Crystal record: Cs3Li2Br5 (Imm2)

The starting structure is a calculated one from the Alexandria database (agm003204943).

We optimised the atoms and lattice with plane-wave r2SCAN in our DFT code, keeping the symmetry. We then ran the hybrid r2SCANh+SOC (our DFT code) on the result. For comparison we relaxed it with PBEsol (our DFT code) and the machine-learned potential PET-OMAD-S.

Computing times, on virtual CPUs of a shared AMD EPYC server
Method | k-points | One run
r2SCAN (our DFT code) | 6×6×6 | 1.9 min on 1 CPU
PBEsol (our DFT code) | 6×6×6 | 70 s on 1 CPU
LAK (VASP) | 6×6×6 | not given
MS-PBEl (VASP) | 6×6×6 | not given
r2SCANh+SOC (our DFT code) | 3×3×3 | 2 min on 6 CPUs
HSE06 (Quantum ESPRESSO) | 3×3×3 | not given
PET-OMAD-S | n/a | under 1 s on 1 CPU
One run is the wall time to compute the 10-atom cell from scratch, at fixed geometry with those k-points, plus any analysis of its bands, orbitals and charges, which differs between methods.

The formation energy's elemental references include the Br2 molecule. r2SCANh is a global hybrid on r2SCAN.

data_Cs3Li2Br5
_symmetry_space_group_name_H-M 'Imm2'
_symmetry_Int_Tables_number 44
_cell_length_a 4.398
_cell_length_b 25.32
_cell_length_c 6.161
_cell_angle_alpha 90
_cell_angle_beta 90
_cell_angle_gamma 90
loop_
_atom_site_label
_atom_site_fract_x
_atom_site_fract_y
_atom_site_fract_z
Li1 0 0.2841 0.4717
Br1 0 0.5 0.0036
Br2 0 0.2622 0.0688
Br3 0 0.3821 0.5076
Cs1 0 0 0.0021
Cs2 0 0.1221 0.4987

Property | r2SCAN | PBEsol | r2SCANh+SOC | PET-OMAD-S
Band gap (eV) | 5.08 | 4.30 | 5.60 | n/a
Formation energy (eV/atom) | −2.014 | −1.811 | n/a | −1.798
Volume per atom (Å³) | 34.30 | 32.57 | n/a | 32.49
Mean static permittivity | 6.9 | 7.6 | n/a | n/a
Bulk modulus (GPa) | n/a | 16 | n/a | 16
Harmonic-mean electron mass (m_e) | 0.343 | 0.320 | n/a | n/a
Harmonic-mean hole mass (m_e) | 1.18 | 1.08 | n/a | n/a

In r2SCAN the gap is direct; the valence edge is mainly Br p; the conduction edge is mainly Cs s and Br s. MS-PBEl in the program VASP disagrees on the volume per atom, giving 37.50 Å³.

At 0 K, r2SCAN finds no imaginary vibration at the zone centre.